AlInB6P4Sb4 (Cm)

This crystal was built from InGa3P2Sb2 (Pm; itself made from GaP by substitution) by replacing Ga by B, then replacing 50% of the In by Al in an ordered pattern.

PBE: plane-wave DFT (VASP), gave the structure
PET-OMat-S: machine-learned potential, relaxed for itself

Computing times, on virtual CPUs of a shared server
Method | k-points | One run
PBE (VASP) | 6×6×4 | 2.2 min on 8 CPUs
PET-OMat-S | n/a | under 1 s on 1 CPU
One run is the wall time to compute the 16-atom cell from scratch, at fixed geometry with those k-points, plus any analysis of its bands, orbitals and charges, which differs between methods.

The density of states is a broadened average over interpolated bands, and can be 20% or more from the value at the Fermi level itself. The formation energy's elemental references include orthorhombic P. The k-mesh alone can make changes of about 3% in the density of states, so its trend here is hardly resolved.

The crystal is monoclinic (Cm). Its primitive cell in extended XYZ format, in Å:
16
Lattice="5.3518 3.3389 -1.1204 5.3518 -3.3389 -1.1204 -4.1355 0 -7.0096" pbc="T T T"
P 7.013 0 -3.301
P 1.635 0 -2.157
P 4.117 -1.641 -3.501
P 4.117 1.641 -3.501
B 8.878 0 -3.769
B 3.561 0 -2.48
B 6.08 -1.671 -3.659
B 6.08 1.671 -3.659
B 3.266 -1.643 -5.251
B 3.266 1.643 -5.251
Al 0.374 0 -7.456
In 6.066 0 -8.832
Sb 1.04 -1.808 -4.954
Sb 1.04 1.808 -4.954
Sb -1.78 0 -5.587
Sb 3.185 0 -6.819

At 0 K, PET-OMat-S finds no imaginary vibration in a supercell of 64 atoms. In PBE it is unstable against its elements.

Property | PBE | PET-OMat-S
Formation energy (eV/atom) | 0.171 | 0.183
Volume per atom (Å³) | 17.59 | 17.56
Bulk modulus (GPa) | n/a | 72
Density of states within 0.4 eV of E_F (states/eV per atom) | 0.26 | n/a

It has no band gap in PBE.